Orthorhombic HfZr2RuN2 from first principles

This crystal was modelled from HfZr2TiN2 (Amm2; itself made from Hf2N by substitution) by replacing Ti by Ru.

We optimised the atoms and lattice with plane-wave PBEsol in VASP, keeping the symmetry. For comparison we relaxed it with the machine-learned potential SevenNet-l3i5.

Computing times, on virtual CPUs of a shared server
Method | k-points | One run
PBEsol (VASP) | 11×7×7 | 3.4 min on 1 CPU
SevenNet-l3i5 | n/a | under 1 s on 1 CPU
One run is the wall time to compute the 6-atom cell from scratch, at fixed geometry with those k-points, plus any analysis of its bands, orbitals and charges, which differs between methods.

A machine-learned potential finds that this structure, once disturbed, distorts and gains at least 32 meV per atom. The density of states is a broadened average over interpolated bands, and can be 20% or more from the value at the Fermi level itself.

data_HfZr2RuN2
_symmetry_space_group_name_H-M 'Amm2'
_symmetry_Int_Tables_number 38
_cell_length_a 3.221
_cell_length_b 7.619
_cell_length_c 6.993
_cell_angle_alpha 90
_cell_angle_beta 90
_cell_angle_gamma 90
loop_
_atom_site_label
_atom_site_fract_x
_atom_site_fract_y
_atom_site_fract_z
N1 0 0 0.9928
N2 0.5 0 0.5143
Ru1 0 0 0.6978
Zr1 0.5 0.2932 0.4958
Hf1 0 0 0.3035

At 0 K, SevenNet-l3i5 finds it unstable, with imaginary vibration at the zone centre (down to 26i cm⁻¹).

Method | Formation energy (eV/atom) | Volume per atom (Å³) | Density of states at E_F (states/eV per atom)
PBEsol | −1.036 | 14.30 | 0.67
SevenNet-l3i5 | −0.899 | 14.84 | n/a

It has no band gap in PBEsol, and the states at the Fermi level are mainly Ru d and Zr d.